Relaxed structures: Mg3N2

In Mg3N2, every Mg atom was replaced by Ni, Zn or Cd. Each began in the structure of Mg3N2, and the atoms and the lattice relaxed within its symmetry.

Mg3N2 (R-3c), relaxed in r2SCAN (VASP):
{"group": "R-3c", "cell": {"a": 5.378, "c": 14.251}, "sites": [["Mg", "18e", 0, 0.2987, 0.25], ["N", "12c", 0, 0, 0.145]]}

Mg3N2 (R-3c), relaxed in PBEsol (GPAW):
{"group": "R-3c", "cell": {"a": 5.393, "c": 14.312}, "sites": [["Mg", "18e", 0, 0.2999, 0.25], ["N", "12c", 0, 0, 0.1454]]}

Mg3N2 (R-3c), relaxed in vdW-DF-cx (SIESTA):
{"group": "R-3c", "cell": {"a": 5.452, "c": 14.504}, "sites": [["Mg", "18e", 0, 0.301, 0.75], ["N", "12c", 0, 0, 0.1458]]}

Ni3N2 (R-3c), unstable to distortion according to a learned potential, relaxed in vdW-DF-cx (SIESTA):
{"group": "R-3c", "cell": {"a": 5.111, "c": 12.235}, "sites": [["N", "12c", 0, 0, 0.1347], ["Ni", "18e", 0, 0.2817, 0.75]]}

Zn3N2 (R-3c), relaxed in PBEsol (GPAW):
{"group": "R-3c", "cell": {"a": 5.253, "c": 13.975}, "sites": [["N", "12c", 0, 0, 0.1421], ["Zn", "18e", 0, 0.3049, 0.75]]}

Zn3N2 (R-3c), relaxed in vdW-DF-cx (SIESTA):
{"group": "R-3c", "cell": {"a": 5.273, "c": 14.056}, "sites": [["N", "12c", 0, 0, 0.1431], ["Zn", "18e", 0, 0.3053, 0.75]]}

Cd3N2 (R-3c), relaxed in PBEsol (GPAW):
{"group": "R-3c", "cell": {"a": 5.77, "c": 15.858}, "sites": [["Cd", "18e", 0, 0.3102, 0.75], ["N", "12c", 0, 0, 0.1473]]}

Cd3N2 (R-3c), relaxed in vdW-DF-cx (SIESTA):
{"group": "R-3c", "cell": {"a": 5.814, "c": 16.036}, "sites": [["Cd", "18e", 0, 0.3128, 0.25], ["N", "12c", 0, 0, 0.1486]]}
